Relaxed structures: NaI

In NaI, every Na atom was replaced by Li, K or Cs. Each began in the structure of NaI, and the atoms and the lattice relaxed within its symmetry.

NaI (Fm-3m), relaxed in LAK (VASP):
{"group": "Fm-3m", "cell": {"a": 6.479}, "sites": [["I", "4b", 0, 0, 0.5], ["Na", "4a", 0, 0, 0]]}

LiI (Fm-3m), relaxed in LAK (VASP):
{"group": "Fm-3m", "cell": {"a": 6.111}, "sites": [["I", "4b", 0, 0, 0.5], ["Li", "4a", 0, 0, 0]]}

KI (Fm-3m), relaxed in LAK (VASP):
{"group": "Fm-3m", "cell": {"a": 7.055}, "sites": [["I", "4b", 0, 0, 0.5], ["K", "4a", 0, 0, 0]]}

CsI (Fm-3m), relaxed in LAK (VASP):
{"group": "Fm-3m", "cell": {"a": 7.758}, "sites": [["Cs", "4a", 0, 0, 0], ["I", "4b", 0, 0, 0.5]]}
